Computed properties of CoNi3Se2S2 (P-42m)

CoNi3Se2S2 was built from CoNi3Se4 (P-43m) by making a 2 + 2 superlattice of Se and S (001) planes (on the ordered crystal's own axes).

VASP relaxed the cell in PBEsol, with PBE PAW potentials (S, Co, Ni, Se), a 450 eV cutoff, Gaussian smearing of 0.1 eV. A copy was also relaxed with the machine-learned potential PET-OMat-S.

Computing times, on virtual CPUs of a shared AMD EPYC server
Method | k-points | One run
PBEsol (VASP) | 7×7×3 | not given
MGGAC (VASP) | 7×7×3 | not given
r2SCAN+rVV10 (our DFT code) | 7×7×3 | 95 s on 2 CPUs
HSE06 (VASP) | 4×4×2 | not given
PET-OMat-S | n/a | under 1 s on 1 CPU
PBEsol+DMFT (w2dynamics) | 8×8×4 | not given
One run is the wall time to compute the 16-atom cell from scratch, at fixed geometry with those k-points, plus any analysis of its bands, orbitals and charges, which differs between methods. DMFT's k-points and times are for primitive cells, which can have fewer atoms, and one run covers its bands and all the iterations of its loop.

The formation energy's elemental references include the S8 molecule. The anisotropy is the energy with the spins across an axis, as a mean over such directions, less that with them along it. Here that axis is the crystal's main axis of symmetry. It is the spin-orbit part alone, with no dipolar or shape energy, for a perfectly ordered crystal at 0 K, from the magnetic force theorem on a finer k-mesh than the one listed (in the first method, 13×13×6). In tests on 17 metals, PBEsol gave the measured sign for 16, but came within a factor of two for only 10. A semiconductor whose gap it closes can get the wrong sign, as MnTe did. The spins were started parallel, and another order may lie lower.

data_CoNi3Se2S2
_symmetry_space_group_name_H-M 'P-42m'
_symmetry_Int_Tables_number 111
_cell_length_a 5.1
_cell_length_b 5.1
_cell_length_c 10.27
_cell_angle_alpha 90
_cell_angle_beta 90
_cell_angle_gamma 90
loop_
_atom_site_label
_atom_site_fract_x
_atom_site_fract_y
_atom_site_fract_z
Co1 0.5 0.5 0
Co2 0.5 0.5 0.5
Ni1 0 0.5 0
Ni2 0 0.5 0.5
Ni3 0.5 0.5 0.2416
S1 0.2521 0.7479 0.1211
Se1 0.2378 0.2378 0.366

Formation energy (eV/atom): PBEsol gives −0.350, PET-OMat-S gives −0.298
Spin moment per atom (μB): PBEsol gives 0.18
Volume per atom (Å³): PBEsol gives 16.70, PET-OMat-S gives 17.87
Magnetocrystalline anisotropy (positive for an easy axis), in meV/atom: PBEsol gives −0.014

It has no band gap in PBEsol, and the states at the Fermi level are mainly Ni d and Co d. The hybrid HSE06 in our DFT code has no result, as its electronic state failed the program's own checks. Dynamical mean-field theory (PBEsol+DMFT in w2dynamics; U = 7.3 eV and J = 0.88 eV on Co d; U = 8.5 eV and J = 0.93 eV on Ni d; a static U of 3 eV on S p and 3 eV on Se p) describes the paramagnet at 600 K. Such results depend on U and J, and some true Mott insulators stay metals. The paramagnet is a Fermi liquid. It has a mass enhancement of 1.4 and no large unscreened d moment.

At 0 K, PBEsol in our DFT code finds no imaginary vibration at the zone centre.